Relaxed structures: MgSc4Al5

Films of MgSc4Al5 with (110) faces were cut to different thicknesses. Each has the bulk's composition, and bare surfaces. The in-plane lattice was held at the bulk's, and all atoms relaxed.

The (110) surface of MgSc4Al5 (P4/mmm), 4.5 Å film, relaxed in r2SCAN:
20
Lattice="18.7917 0 0 0 4.5117 0 0 0 15.2325" pbc="T T F"
Mg 0 2.256 5.748
Sc 3.386 2.256 6.372
Sc 7.389 2.256 6.393
Sc 11.403 2.256 6.393
Sc 15.406 2.256 6.372
Al 1.403 0 6.771
Al 5.376 0 6.75
Al 9.396 0 6.758
Al 13.416 0 6.75
Al 17.388 0 6.771
Al 1.403 2.256 8.462
Al 5.376 2.256 8.482
Al 9.396 2.256 8.475
Al 13.416 2.256 8.482
Al 17.388 2.256 8.462
Sc 7.389 0 8.84
Sc 11.403 0 8.84
Sc 3.386 0 8.861
Sc 15.406 0 8.861
Mg 0 0 9.485

The (110) surface of MgSc4Al5 (P4/mmm), 4.5 Å film, relaxed in PBEsol:
20
Lattice="18.8655 0 0 0 4.465 0 0 0 15.2325" pbc="T T F"
Mg 0 2.233 5.716
Sc 3.406 2.233 6.399
Sc 7.418 2.233 6.424
Sc 11.447 2.233 6.424
Sc 15.46 2.233 6.399
Al 5.397 0 6.744
Al 13.468 0 6.744
Al 1.416 0 6.78
Al 9.433 0 6.756
Al 17.45 0 6.78
Al 1.416 2.233 8.453
Al 5.397 2.233 8.488
Al 9.433 2.233 8.476
Al 13.468 2.233 8.488
Al 17.45 2.233 8.453
Sc 3.406 0 8.834
Sc 7.418 0 8.808
Sc 11.447 0 8.808
Sc 15.46 0 8.834
Mg 0 0 9.516

The (110) surface of MgSc4Al5 (P4/mmm), 6.7 Å film, relaxed in r2SCAN:
30
Lattice="18.7917 0 0 0 4.5117 0 0 0 17.465" pbc="T T F"
Mg 0 2.256 6.069
Sc 3.563 2.256 6.415
Sc 7.442 2.256 6.441
Sc 11.35 2.256 6.441
Sc 15.229 2.256 6.415
Al 1.681 0 6.467
Al 17.111 0 6.467
Al 5.497 0 6.585
Al 9.396 0 6.574
Al 13.294 0 6.585
Mg 0 0 8.733
Sc 3.472 0 8.733
Sc 7.442 0 8.733
Sc 11.35 0 8.733
Sc 15.319 0 8.733
Al 1.59 2.256 8.733
Al 5.466 2.256 8.733
Al 9.396 2.256 8.733
Al 13.325 2.256 8.733
Al 17.202 2.256 8.733
Al 5.497 0 10.88
Al 9.396 0 10.891
Al 13.294 0 10.88
Al 1.681 0 10.998
Al 17.111 0 10.998
Sc 3.563 2.256 11.05
Sc 7.442 2.256 11.024
Sc 11.35 2.256 11.024
Sc 15.229 2.256 11.05
Mg 0 2.256 11.396

The (110) surface of MgSc4Al5 (P4/mmm), 6.7 Å film, relaxed in PBEsol:
30
Lattice="18.8655 0 0 0 4.465 0 0 0 17.465" pbc="T T F"
Mg 0 2.233 6.065
Al 1.719 0 6.498
Al 17.146 0 6.498
Sc 3.601 2.233 6.451
Sc 7.477 2.233 6.477
Sc 11.388 2.233 6.477
Sc 15.265 2.233 6.451
Al 5.532 0 6.618
Al 9.433 0 6.607
Al 13.334 0 6.618
Mg 0 0 8.733
Sc 3.504 0 8.733
Sc 7.479 0 8.733
Sc 11.387 0 8.733
Sc 15.361 0 8.733
Al 1.631 2.233 8.733
Al 5.503 2.233 8.733
Al 9.433 2.233 8.733
Al 13.363 2.233 8.733
Al 17.234 2.233 8.733
Al 5.532 0 10.847
Al 13.334 0 10.847
Al 9.433 0 10.858
Al 1.719 0 10.967
Al 17.146 0 10.967
Sc 3.601 2.233 11.014
Sc 7.477 2.233 10.988
Sc 11.388 2.233 10.988
Sc 15.265 2.233 11.014
Mg 0 2.233 11.4

The (110) surface of MgSc4Al5 (P4/mmm), 8.9 Å film, relaxed in r2SCAN:
40
Lattice="18.7917 0 0 0 4.5117 0 0 0 19.6975" pbc="T T F"
Mg 0 2.256 5.806
Sc 3.595 2.256 6.314
Sc 15.197 2.256 6.314
Sc 7.439 2.256 6.418
Sc 11.353 2.256 6.418
Al 1.654 0 6.501
Al 17.138 0 6.501
Al 5.491 0 6.636
Al 9.396 0 6.636
Al 13.3 0 6.636
Al 1.571 2.256 8.385
Al 17.221 2.256 8.385
Al 5.435 2.256 8.634
Al 9.396 2.256 8.616
Al 13.356 2.256 8.634
Sc 3.467 0 8.795
Sc 7.437 0 8.824
Sc 11.355 0 8.824
Sc 15.325 0 8.795
Mg 0 0 8.879
Mg 0 2.256 10.819
Sc 3.467 2.256 10.902
Sc 7.437 2.256 10.873
Sc 11.355 2.256 10.873
Sc 15.325 2.256 10.902
Al 5.435 0 11.064
Al 9.396 0 11.082
Al 13.356 0 11.064
Al 1.571 0 11.313
Al 17.221 0 11.313
Al 5.491 2.256 13.062
Al 9.396 2.256 13.062
Al 13.3 2.256 13.062
Al 1.654 2.256 13.197
Al 17.138 2.256 13.197
Sc 7.439 0 13.28
Sc 11.353 0 13.28
Sc 3.595 0 13.383
Sc 15.197 0 13.383
Mg 0 0 13.892

The (110) surface of MgSc4Al5 (P4/mmm), 8.9 Å film, relaxed in PBEsol:
40
Lattice="18.8655 0 0 0 4.465 0 0 0 19.6975" pbc="T T F"
Mg 0 2.233 6
Sc 3.671 2.233 6.388
Sc 7.513 2.233 6.425
Sc 11.353 2.233 6.425
Sc 15.195 2.233 6.388
Al 1.767 0 6.557
Al 5.586 0 6.639
Al 9.433 0 6.633
Al 13.279 0 6.639
Al 17.098 0 6.557
Al 1.713 2.233 8.522
Al 17.152 2.233 8.522
Al 5.542 2.233 8.636
Al 9.433 2.233 8.628
Al 13.323 2.233 8.636
Mg 0 0 8.825
Sc 3.603 0 8.801
Sc 7.503 0 8.826
Sc 11.362 0 8.826
Sc 15.262 0 8.801
Mg 0 2.233 10.873
Sc 3.603 2.233 10.897
Sc 7.503 2.233 10.871
Sc 11.362 2.233 10.871
Sc 15.262 2.233 10.897
Al 5.542 0 11.062
Al 9.433 0 11.069
Al 13.323 0 11.062
Al 1.713 0 11.175
Al 17.152 0 11.175
Al 1.767 2.233 13.141
Al 5.586 2.233 13.058
Al 9.433 2.233 13.064
Al 13.279 2.233 13.058
Al 17.098 2.233 13.141
Sc 3.671 0 13.31
Sc 7.513 0 13.272
Sc 11.353 0 13.272
Sc 15.195 0 13.31
Mg 0 0 13.698
